Relaxed structures: LaAlO3

Shear strain was applied to LaAlO3 between [1-100] and [11-20]. The strain is the decrease of the right angle between them, in hundredths of a radian. Only the atoms relaxed in the strained cells.

LaAlO3 (R-3c), relaxed in LAK (VASP):
{"group": "R-3c", "cell": {"a": 5.403, "c": 13.202}, "sites": [["Al", "6b", 0, 0, 0], ["La", "6a", 0, 0, 0.25], ["O", "18e", 0, 0.4708, 0.25]]}

LaAlO3 (R-3c), +1.2% shear strain between [1-100] and [11-20], relaxed in HSE06 (VASP):
{"group": "P-1", "cell": {"a": 5.33, "b": 5.332, "c": 5.351, "alpha": 60.2, "beta": 89.8, "gamma": 60.13}, "sites": [["Al", "1a", 0, 0, 0], ["Al", "1f", 0.5, 0, 0.5], ["La", "2i", 0.2507, 0.4991, 0.7511], ["O", "2i", 0.2067, 0.0397, 0.7066], ["O", "2i", 0.2716, 0.0047, 0.2237], ["O", "2i", 0.2726, 0.5, 0.2318]]}

LaAlO3 (R-3c), +1.2% shear strain between [1-100] and [11-20], relaxed in PBEsol (VASP):
{"group": "P-1", "cell": {"a": 5.325, "b": 5.326, "c": 5.344, "alpha": 60.22, "beta": 89.8, "gamma": 60.12}, "sites": [["Al", "1a", 0, 0, 0], ["Al", "1f", 0.5, 0, 0.5], ["La", "2i", 0.2509, 0.4991, 0.7511], ["O", "2i", 0.2057, 0.0376, 0.7057], ["O", "2i", 0.2716, 0.0089, 0.2195], ["O", "2i", 0.2738, 0.5, 0.235]]}

LaAlO3 (R-3c), +1.2% shear strain between [1-100] and [11-20], relaxed in r2SCAN (VASP):
{"group": "P-1", "cell": {"a": 5.336, "b": 5.344, "c": 5.362, "alpha": 60.14, "beta": 89.8, "gamma": 60.16}, "sites": [["Al", "1a", 0, 0, 0], ["Al", "1f", 0.5, 0, 0.5], ["La", "2i", 0.2503, 0.4996, 0.7505], ["O", "2i", 0.2134, 0.0319, 0.7133], ["O", "2i", 0.2666, 0.0086, 0.2247], ["O", "2i", 0.2704, 0.5, 0.238]]}

LaAlO3 (R-3c), +2.4% shear strain between [1-100] and [11-20], relaxed in HSE06 (VASP):
{"group": "P-1", "cell": {"a": 5.302, "b": 5.323, "c": 5.358, "alpha": 60.24, "beta": 61.03, "gamma": 60.36}, "sites": [["Al", "1a", 0, 0, 0], ["Al", "1h", 0.5, 0.5, 0.5], ["La", "2i", 0.2497, 0.2504, 0.2493], ["O", "2i", 0.2064, 0.7447, 0.2937], ["O", "2i", 0.2642, 0.7253, 0.7748], ["O", "2i", 0.2794, 0.2205, 0.77]]}

LaAlO3 (R-3c), +2.4% shear strain between [1-100] and [11-20], relaxed in PBEsol (VASP):
{"group": "P-1", "cell": {"a": 5.297, "b": 5.316, "c": 5.353, "alpha": 60.23, "beta": 61.03, "gamma": 60.35}, "sites": [["Al", "1a", 0, 0, 0], ["Al", "1h", 0.5, 0.5, 0.5], ["La", "2i", 0.2501, 0.2504, 0.2491], ["O", "2i", 0.2043, 0.7435, 0.2957], ["O", "2i", 0.2682, 0.7281, 0.7719], ["O", "2i", 0.2778, 0.2221, 0.775]]}

LaAlO3 (R-3c), +2.4% shear strain between [1-100] and [11-20], relaxed in r2SCAN (VASP):
{"group": "P-1", "cell": {"a": 5.308, "b": 5.334, "c": 5.364, "alpha": 60.28, "beta": 61.03, "gamma": 60.39}, "sites": [["Al", "1a", 0, 0, 0], ["Al", "1h", 0.5, 0.5, 0.5], ["La", "2i", 0.2497, 0.2503, 0.2498], ["O", "2i", 0.2109, 0.7422, 0.2892], ["O", "2i", 0.2621, 0.7301, 0.7699], ["O", "2i", 0.2773, 0.2227, 0.7699]]}

LaAlO3 (R-3c), +3.6% shear strain between [1-100] and [11-20], relaxed in HSE06 (VASP):
{"group": "P-1", "cell": {"a": 5.274, "b": 5.314, "c": 5.359, "alpha": 60.41, "beta": 61.56, "gamma": 60.6}, "sites": [["Al", "1a", 0, 0, 0], ["Al", "1h", 0.5, 0.5, 0.5], ["La", "2i", 0.2491, 0.2505, 0.2498], ["O", "2i", 0.2054, 0.7451, 0.2948], ["O", "2i", 0.2626, 0.7224, 0.7778], ["O", "2i", 0.2818, 0.2181, 0.7679]]}

LaAlO3 (R-3c), +3.6% shear strain between [1-100] and [11-20], relaxed in PBEsol (VASP):
{"group": "P-1", "cell": {"a": 5.27, "b": 5.307, "c": 5.354, "alpha": 60.4, "beta": 61.56, "gamma": 60.58}, "sites": [["Al", "1a", 0, 0, 0], ["Al", "1h", 0.5, 0.5, 0.5], ["La", "2i", 0.2494, 0.2505, 0.2495], ["O", "2i", 0.2033, 0.7437, 0.2968], ["O", "2i", 0.2646, 0.7236, 0.7765], ["O", "2i", 0.282, 0.218, 0.7715]]}

LaAlO3 (R-3c), +3.6% shear strain between [1-100] and [11-20], relaxed in r2SCAN (VASP):
{"group": "P-1", "cell": {"a": 5.28, "b": 5.325, "c": 5.365, "alpha": 60.45, "beta": 61.56, "gamma": 60.63}, "sites": [["Al", "1a", 0, 0, 0], ["Al", "1h", 0.5, 0.5, 0.5], ["La", "2i", 0.2489, 0.2504, 0.2502], ["O", "2i", 0.2109, 0.7454, 0.2892], ["O", "2i", 0.2592, 0.7246, 0.7755], ["O", "2i", 0.2794, 0.2205, 0.7642]]}

LaAlO3 (R-3c), +3.6% shear strain between [1-100] and [11-20], relaxed in LAK (VASP):
{"group": "P-1", "cell": {"a": 5.319, "b": 5.366, "c": 5.404, "alpha": 60.46, "beta": 61.56, "gamma": 60.64}, "sites": [["Al", "1a", 0, 0, 0], ["Al", "1h", 0.5, 0.5, 0.5], ["La", "2i", 0.249, 0.2503, 0.2504], ["O", "2i", 0.2124, 0.7464, 0.2878], ["O", "2i", 0.2589, 0.7249, 0.7753], ["O", "2i", 0.2783, 0.2216, 0.7629]]}
